Computed properties of Na2MnZnAs2 (P-4m2)

Na2MnZnAs2 was derived from Na2MnZnSb2 (P-4m2; itself made from NaMnAs by substitution) by replacing Sb by As.

Method
VASP relaxed the cell in PBE, with PBE PAW potentials (Na_pv, Mn_pv, Zn, As), a 500 eV cutoff, Gaussian smearing of 0.1 eV. A copy was also relaxed with the machine-learned potential SevenNet-0.

Computing times, on virtual CPUs of a shared server
Method | k-points | One run
PBE (VASP) | 5×5×5 | 5 min on 2 CPUs
SevenNet-0 | n/a | under 1 s on 1 CPU
One run is the wall time to compute the 12-atom cell from scratch, at fixed geometry with those k-points, plus any analysis of its bands, orbitals and charges, which differs between methods.

The formation energy's elemental references include antiferromagnetic fcc Mn. Bulk Na2MnZnAs2 was computed with one antiparallel order, which can lower its symmetry. At its relaxed geometry under PBE, the parallel order ends about 255 meV per magnetic atom higher, and no other order was tried.

Structure
The crystal is tetragonal (P-4m2). Its 12-atom cell in POSCAR format:
Na2MnZnAs2
1.0
0 5.886 0
-5.886 0 0
-2.943 2.943 7.121
Na Mn Zn As
4 2 2 4
Direct
0.9265 0.4265 0.6469
0.0735 0.0735 0.3531
0.4265 0.9265 0.6469
0.5735 0.5735 0.3531
0 0 0
0.5 0.5 0
0.5 0 0
0 0.5 0
0.1426 0.6426 0.2149
0.8574 0.8574 0.7851
0.6426 0.1426 0.2149
0.3574 0.3574 0.7851

Properties
Property | PBE | SevenNet-0
Band gap (eV) | 0.45 | n/a
Formation energy (eV/atom) | −0.407 | −0.362
Volume per atom (Å³) | 20.56 | 20.86
Bulk modulus (GPa) | n/a | 26
Harmonic-mean electron mass (m_e) | 0.194 | n/a
Harmonic-mean hole mass (m_e) | 0.30 | n/a

In PBE the gap is indirect; the valence edge is mainly As p and Mn d; the conduction edge is mainly As s and Zn s.

Stability
At 0 K, SevenNet-0 finds no imaginary vibration in a supercell of 48 atoms.